Relaxed structures: ZrO2

Films of ZrO2 with (100) faces were cut to different thicknesses. Each has the bulk's composition, and bare surfaces. The in-plane lattice was held at the bulk's, and all atoms relaxed.

The (100) surface of ZrO2 (Pca21), 5.3 Å film, relaxed in r2SCAN (VASP):
12
Lattice="5.0763 0 0 0 5.1002 0 0 0 18.0737" pbc="T T F"
O 2.538 0.233 6.778
O 0 2.783 6.778
Zr 1.269 1.508 7.697
Zr 3.807 4.058 7.697
O 0 0.233 8.589
O 2.538 2.783 8.589
O 2.538 0.233 9.485
O 0 2.783 9.485
Zr 3.807 1.508 10.376
Zr 1.269 4.058 10.376
O 0 0.233 11.295
O 2.538 2.783 11.295

The (100) surface of ZrO2 (Pca21), 7.9 Å film, relaxed in r2SCAN (VASP):
18
Lattice="5.0763 0 0 0 5.1002 0 0 0 20.7028" pbc="T T F"
O 2.536 0.232 6.75
O 5.075 2.784 6.75
Zr 1.268 1.509 7.681
Zr 3.806 4.058 7.683
O 5.075 0.235 8.6
O 2.539 2.781 8.601
O 2.538 0.231 9.403
O 0 2.784 9.404
Zr 3.807 1.507 10.349
Zr 1.269 4.057 10.354
O 0 0.234 11.299
O 2.538 2.781 11.3
O 2.537 0.231 12.101
O 0.002 2.785 12.103
Zr 1.27 1.508 13.02
Zr 3.808 4.059 13.022
O 0.001 0.234 13.953
O 2.54 2.783 13.953

The (100) surface of ZrO2 (Pca21), 10.5 Å film, relaxed in r2SCAN (VASP):
24
Lattice="5.0763 0 0 0 5.1002 0 0 0 23.332" pbc="T T F"
O 2.535 0.236 6.739
O 5.074 2.786 6.739
Zr 1.265 1.511 7.676
Zr 3.803 4.061 7.676
O 5.075 0.234 8.605
O 2.537 2.784 8.605
O 2.539 0.231 9.376
O 0.001 2.781 9.376
Zr 3.81 1.504 10.339
Zr 1.272 4.055 10.339
O 0.004 0.231 11.318
O 2.542 2.781 11.318
O 2.542 0.231 12.014
O 0.004 2.781 12.014
Zr 1.272 1.504 12.993
Zr 3.81 4.055 12.993
O 0.001 0.231 13.956
O 2.539 2.781 13.956
O 2.537 0.234 14.727
O 5.075 2.784 14.727
Zr 3.803 1.511 15.656
Zr 1.265 4.061 15.656
O 5.074 0.236 16.593
O 2.535 2.786 16.593
